Relaxed structures: GeCSi10

Shear strain was applied to GeCSi10 between [010] and [001]. The strain is the decrease of the right angle between them, in hundredths of a radian. Indices refer to the conventional cell of the ordered crystal (Cm). Only the atoms relaxed in the strained cells.

GeCSi10 (Cm), +1.12% shear strain between [010] and [001], relaxed in PBE (our DFT code):
12
Lattice="3.7797 0.0212 0 0.0422 7.5345 -0.0009 -1.9004 -1.8924 7.9635" pbc="T T T"
Si 1.916 4.747 0.552
Si 1.895 0.902 0.742
Si 0.026 4.759 1.965
Si 0.005 0.913 2.095
Si 0.017 2.863 3.305
Ge 0.037 6.585 3.606
Si 1.906 2.849 4.664
C 1.885 -0.94 4.752
Si 1.891 0.7 5.834
Si 1.92 4.968 5.823
Si 0.001 0.843 7.244
Si 0.029 4.791 7.192

GeCSi10 (Cm), +1.12% shear strain between [010] and [001], relaxed in r2SCAN (our DFT code):
12
Lattice="3.7576 0.0211 0 0.042 7.4962 -0.0011 -1.8893 -1.883 7.9248" pbc="T T T"
Si 1.904 4.725 0.552
Si 1.885 0.897 0.739
Si 0.025 4.735 1.961
Si 0.006 0.904 2.086
Si 0.016 2.846 3.288
Ge 0.036 6.551 3.581
Si 1.895 2.835 4.641
C 1.874 -0.934 4.724
Si 1.88 0.699 5.807
Si 1.91 4.941 5.793
Si 0.001 0.84 7.212
Si 0.03 4.767 7.158

GeCSi10 (Cm), +2.25% shear strain between [010] and [001], relaxed in PBE (our DFT code):
12
Lattice="3.7797 0.0425 0 0.0848 7.5345 -0.0009 -1.911 -1.9031 7.9635" pbc="T T T"
Si 1.942 4.758 0.552
Si 1.901 0.912 0.742
Si 0.052 4.759 1.966
Si 0.011 0.913 2.095
Si 0.034 2.863 3.304
Ge 0.074 6.584 3.606
Si 1.923 2.86 4.664
C 1.88 -0.929 4.752
Si 1.891 0.711 5.834
Si 1.951 4.979 5.823
Si 0.002 0.843 7.244
Si 0.06 4.791 7.192

GeCSi10 (Cm), +2.25% shear strain between [010] and [001], relaxed in r2SCAN (our DFT code):
12
Lattice="3.7576 0.0423 0 0.0843 7.4962 -0.0011 -1.8999 -1.8937 7.9248" pbc="T T T"
Si 1.93 4.736 0.552
Si 1.89 0.907 0.739
Si 0.051 4.736 1.961
Si 0.011 0.904 2.087
Si 0.033 2.846 3.288
Ge 0.073 6.551 3.581
Si 1.911 2.845 4.641
C 1.869 -0.924 4.724
Si 1.88 0.709 5.807
Si 1.941 4.952 5.793
Si 0.003 0.84 7.212
Si 0.06 4.767 7.158

GeCSi10 (Cm), +3.38% shear strain between [010] and [001], relaxed in PBE (our DFT code):
12
Lattice="3.7797 0.0639 0 0.1274 7.5345 -0.0009 -1.9217 -1.9138 7.9635" pbc="T T T"
Si 1.968 4.769 0.552
Si 1.906 0.923 0.742
Si 0.078 4.76 1.966
Si 0.016 0.912 2.096
Si 0.05 2.863 3.304
Ge 0.111 6.584 3.607
Si 1.939 2.871 4.664
C 1.875 -0.918 4.751
Si 1.892 0.721 5.834
Si 1.983 4.99 5.822
Si 0.004 0.843 7.245
Si 0.091 4.791 7.192

GeCSi10 (Cm), +3.38% shear strain between [010] and [001], relaxed in r2SCAN (our DFT code):
12
Lattice="3.7576 0.0635 0 0.1266 7.4962 -0.0011 -1.9104 -1.9043 7.9248" pbc="T T T"
Si 1.956 4.746 0.552
Si 1.896 0.918 0.739
Si 0.077 4.736 1.961
Si 0.017 0.905 2.087
Si 0.049 2.846 3.288
Ge 0.11 6.551 3.581
Si 1.928 2.856 4.641
C 1.863 -0.913 4.724
Si 1.881 0.719 5.807
Si 1.971 4.963 5.793
Si 0.004 0.839 7.212
Si 0.091 4.767 7.158

GeCSi10 (Cm), +3.38% shear strain between [010] and [001], relaxed in LDA (CP2K):
12
Lattice="3.7145 0.0629 0 0.1252 7.4182 -0.0023 -1.8885 -1.8857 7.8344" pbc="T T T"
Si 1.935 4.697 0.539
Si 1.872 0.903 0.737
Si 0.077 4.697 1.938
Si 0.014 0.889 2.072
Si 0.05 2.821 3.249
Ge 0.109 6.483 3.547
Si 1.906 2.825 4.595
C 1.842 -0.905 4.662
Si 1.858 0.704 5.735
Si 1.95 4.916 5.72
Si 0.002 0.823 7.13
Si 0.09 4.718 7.07
